Relaxed structures: VNbO4

Films of VNbO4 with (001) faces were cut to different thicknesses. Each has the bulk's composition, and bare surfaces. Indices refer to the conventional cell of the ordered crystal (I41/a). The in-plane lattice was held at the bulk's, and all atoms relaxed.

VNbO4 (I41/a), spin-polarized, relaxed in r2SCAN:
{"group": "I4_1/a", "origin": 2, "cell": {"a": 4.862, "c": 10.251}, "sites": [["Nb", "4b", 0, 0.25, 0.625], ["O", "16f", 0.2381, 0.0099, 0.7856], ["V", "4a", 0, 0.25, 0.125]]}

VNbO4 (I41/a), spin-polarized, relaxed in PBEsol:
{"group": "I4_1/a", "origin": 2, "cell": {"a": 4.851, "c": 10.112}, "sites": [["Nb", "4b", 0, 0.25, 0.625], ["O", "16f", 0.2014, 0.0215, 0.7868], ["V", "4a", 0, 0.25, 0.125]]}

VNbO4 (I41/a), spin-polarized, relaxed in r2SCAN+D3(BJ)-ATM:
{"group": "I4_1/a", "origin": 2, "cell": {"a": 4.854, "c": 10.206}, "sites": [["Nb", "4b", 0, 0.25, 0.625], ["O", "16f", 0.2381, 0.0096, 0.7849], ["V", "4a", 0, 0.25, 0.125]]}

The (001) surface of VNbO4 (I41/a), 5.1 Å film, spin-polarized, relaxed in r2SCAN:
12
Lattice="4.8616 0 0 0 4.8616 0 0 0 17.3126" pbc="T T F"
O 3.646 1.01 6.489
O 1.216 3.851 6.489
V 0 2.431 7.104
Nb 2.431 0 7.479
O 1.319 1.516 8.071
O 3.543 3.346 8.071
O 3.543 0.915 9.242
O 1.319 3.947 9.242
Nb 2.431 2.431 9.834
V 0 0 10.209
O 1.216 1.42 10.824
O 3.646 3.441 10.824

The (001) surface of VNbO4 (I41/a), 5.1 Å film, spin-polarized, relaxed in PBEsol:
12
Lattice="4.8514 0 0 0 4.8514 0 0 0 17.3126" pbc="T T F"
O 3.668 1.046 6.535
O 1.184 3.805 6.535
V 0 2.426 7.119
Nb 2.426 0 7.499
O 1.327 1.553 8.063
O 3.524 3.298 8.063
O 3.524 0.872 9.25
O 1.327 3.979 9.25
Nb 2.426 2.426 9.814
V 0 0 10.194
O 1.184 1.38 10.777
O 3.668 3.472 10.777

The (001) surface of VNbO4 (I41/a), 5.1 Å film, spin-polarized, relaxed in r2SCAN+D3(BJ)-ATM:
12
Lattice="4.8542 0 0 0 4.8542 0 0 0 17.3126" pbc="T T F"
O 3.641 1.01 6.488
O 1.213 3.845 6.488
V 0 2.427 7.105
Nb 2.427 0 7.479
O 1.316 1.513 8.074
O 3.538 3.341 8.074
O 3.538 0.914 9.238
O 1.316 3.94 9.238
Nb 2.427 2.427 9.833
V 0 0 10.207
O 1.213 1.417 10.825
O 3.641 3.437 10.825

The (001) surface of VNbO4 (I41/a), 7.6 Å film, spin-polarized, relaxed in r2SCAN:
18
Lattice="4.8616 0 0 0 4.8616 0 0 0 19.8401" pbc="T T F"
O 3.586 1.083 6.411
O 1.276 3.779 6.411
V 0 2.431 7.041
Nb 2.431 0 7.405
O 1.172 1.387 8.067
O 3.689 3.474 8.067
O 3.423 0.994 9.114
O 1.439 3.867 9.114
V 0 0 9.92
Nb 2.431 2.431 9.92
O 0.994 1.439 10.726
O 3.867 3.423 10.726
O 3.474 1.172 11.773
O 1.387 3.689 11.773
Nb 0 2.431 12.435
V 2.431 0 12.799
O 1.083 1.276 13.429
O 3.779 3.586 13.429

The (001) surface of VNbO4 (I41/a), 7.6 Å film, spin-polarized, relaxed in PBEsol:
18
Lattice="4.8514 0 0 0 4.8514 0 0 0 19.8401" pbc="T T F"
O 3.632 1.111 6.467
O 1.219 3.74 6.467
V 0 2.426 7.079
Nb 2.426 0 7.427
O 1.191 1.43 8.074
O 3.66 3.422 8.074
O 3.415 0.953 9.128
O 1.437 3.898 9.128
V 0 0 9.92
Nb 2.426 2.426 9.92
O 0.953 1.437 10.712
O 3.898 3.415 10.712
O 3.422 1.191 11.766
O 1.43 3.66 11.766
Nb 0 2.426 12.413
V 2.426 0 12.761
O 1.111 1.219 13.373
O 3.74 3.632 13.373

The (001) surface of VNbO4 (I41/a), 7.6 Å film, spin-polarized, relaxed in r2SCAN+D3(BJ)-ATM:
18
Lattice="4.8542 0 0 0 4.8542 0 0 0 19.8401" pbc="T T F"
O 3.581 1.082 6.414
O 1.273 3.772 6.414
V 0 2.427 7.048
Nb 2.427 0 7.41
O 1.17 1.385 8.076
O 3.684 3.469 8.076
O 3.419 0.994 9.112
O 1.435 3.861 9.112
V 0 0 9.92
Nb 2.427 2.427 9.92
O 0.994 1.435 10.728
O 3.861 3.419 10.728
O 3.469 1.17 11.764
O 1.385 3.684 11.764
Nb 0 2.427 12.431
V 2.427 0 12.792
O 1.082 1.273 13.426
O 3.772 3.581 13.426

The (001) surface of VNbO4 (I41/a), 10.1 Å film, spin-polarized, relaxed in r2SCAN:
24
Lattice="4.8616 0 0 0 4.8616 0 0 0 22.3676" pbc="T T F"
O 3.415 1.229 6.276
O 1.447 3.632 6.276
V 0 2.431 6.853
Nb 2.431 0 7.275
O 0.855 1.08 7.82
O 4.006 3.782 7.82
O 3.227 1.126 9.031
O 1.634 3.735 9.031
V 0 0 9.342
Nb 2.431 2.431 10.141
O 0.822 1.354 10.548
O 4.04 3.508 10.548
O 3.252 1.354 11.819
O 1.609 3.508 11.819
Nb 0 2.431 12.226
V 2.431 0 13.026
O 0.796 1.126 13.336
O 4.065 3.735 13.336
O 3.286 1.08 14.548
O 1.576 3.782 14.548
Nb 0 0 15.093
V 2.431 2.431 15.515
O 0.984 1.229 16.091
O 3.877 3.632 16.091

The (001) surface of VNbO4 (I41/a), 10.1 Å film, spin-polarized, relaxed in PBEsol:
24
Lattice="4.8514 0 0 0 4.8514 0 0 0 22.3676" pbc="T T F"
O 3.443 1.247 6.355
O 1.408 3.605 6.355
V 0 2.426 6.873
Nb 2.426 0 7.349
O 0.821 1.101 7.821
O 4.03 3.75 7.821
O 3.214 1.09 9.068
O 1.637 3.761 9.068
V 0 0 9.327
Nb 2.426 2.426 10.187
O 0.802 1.348 10.531
O 4.05 3.504 10.531
O 3.227 1.348 11.837
O 1.624 3.504 11.837
Nb 0 2.426 12.181
V 2.426 0 13.041
O 0.789 1.09 13.3
O 4.063 3.761 13.3
O 3.247 1.101 14.547
O 1.604 3.75 14.547
Nb 0 0 15.018
V 2.426 2.426 15.494
O 1.017 1.247 16.013
O 3.834 3.605 16.013

The (001) surface of VNbO4 (I41/a), 10.1 Å film, spin-polarized, relaxed in r2SCAN+D3(BJ)-ATM:
24
Lattice="4.8542 0 0 0 4.8542 0 0 0 22.3676" pbc="T T F"
O 3.41 1.228 6.281
O 1.444 3.626 6.281
V 0 2.427 6.859
Nb 2.427 0 7.281
O 0.854 1.08 7.828
O 4 3.774 7.828
O 3.223 1.124 9.033
O 1.631 3.73 9.033
V 0 0 9.347
Nb 2.427 2.427 10.142
O 0.82 1.35 10.551
O 4.034 3.504 10.551
O 3.247 1.35 11.816
O 1.607 3.504 11.816
Nb 0 2.427 12.225
V 2.427 0 13.021
O 0.796 1.124 13.334
O 4.058 3.73 13.334
O 3.281 1.08 14.539
O 1.573 3.774 14.539
Nb 0 0 15.086
V 2.427 2.427 15.509
O 0.983 1.228 16.087
O 3.871 3.626 16.087

The (001) surface of VNbO4 (I41/a), 12.6 Å film, spin-polarized, relaxed in r2SCAN:
30
Lattice="4.8616 0 0 0 4.8616 0 0 0 24.895" pbc="T T F"
O 3.645 1.007 6.221
O 1.216 3.855 6.221
V 0 2.431 6.8
Nb 2.431 0 7.223
O 1.321 1.543 7.78
O 3.54 3.319 7.78
O 3.518 0.874 8.977
O 1.343 3.987 8.977
Nb 2.431 2.431 9.466
V 0 0 10.151
O 1.205 1.569 10.607
O 3.657 3.293 10.607
O 3.894 0.919 11.669
O 0.967 3.943 11.669
V 2.431 0 12.448
Nb 0 2.431 12.448
O 1.512 1.464 13.226
O 3.349 3.398 13.226
O 3.999 1.226 14.288
O 0.862 3.636 14.288
V 2.431 2.431 14.744
Nb 0 0 15.429
O 1.557 1.088 15.918
O 3.305 3.774 15.918
O 3.974 1.109 17.115
O 0.888 3.752 17.115
Nb 2.431 0 17.672
V 0 2.431 18.095
O 1.424 1.215 18.674
O 3.437 3.647 18.674

The (001) surface of VNbO4 (I41/a), 12.6 Å film, spin-polarized, relaxed in PBEsol:
30
Lattice="4.8514 0 0 0 4.8514 0 0 0 24.895" pbc="T T F"
O 3.664 1.054 6.311
O 1.187 3.797 6.311
V 0 2.426 6.873
Nb 2.426 0 7.297
O 1.317 1.566 7.809
O 3.534 3.285 7.809
O 3.491 0.843 9.016
O 1.36 4.008 9.016
Nb 2.426 2.426 9.508
V 0 0 10.194
O 1.143 1.59 10.629
O 3.708 3.261 10.629
O 3.856 0.879 11.678
O 0.995 3.972 11.678
V 2.426 0 12.448
Nb 0 2.426 12.448
O 1.546 1.431 13.217
O 3.305 3.421 13.217
O 4.016 1.283 14.266
O 0.836 3.569 14.266
V 2.426 2.426 14.701
Nb 0 0 15.387
O 1.583 1.066 15.879
O 3.269 3.786 15.879
O 3.992 1.109 17.086
O 0.86 3.743 17.086
Nb 2.426 0 17.598
V 0 2.426 18.022
O 1.372 1.238 18.584
O 3.48 3.613 18.584

The (001) surface of VNbO4 (I41/a), 12.6 Å film, spin-polarized, relaxed in r2SCAN+D3(BJ)-ATM:
30
Lattice="4.8542 0 0 0 4.8542 0 0 0 24.895" pbc="T T F"
O 3.64 1.005 6.229
O 1.214 3.849 6.229
V 0 2.427 6.81
Nb 2.427 0 7.234
O 1.318 1.54 7.794
O 3.536 3.314 7.794
O 3.514 0.872 8.983
O 1.34 3.982 8.983
Nb 2.427 2.427 9.475
V 0 0 10.156
O 1.202 1.567 10.616
O 3.652 3.287 10.616
O 3.888 0.916 11.668
O 0.967 3.938 11.668
V 2.427 0 12.448
Nb 0 2.427 12.448
O 1.511 1.461 13.227
O 3.343 3.394 13.227
O 3.994 1.225 14.279
O 0.86 3.629 14.279
V 2.427 2.427 14.739
Nb 0 0 15.42
O 1.555 1.087 15.912
O 3.299 3.767 15.912
O 3.968 1.109 17.101
O 0.887 3.745 17.101
Nb 2.427 0 17.662
V 0 2.427 18.085
O 1.422 1.213 18.666
O 3.432 3.641 18.666
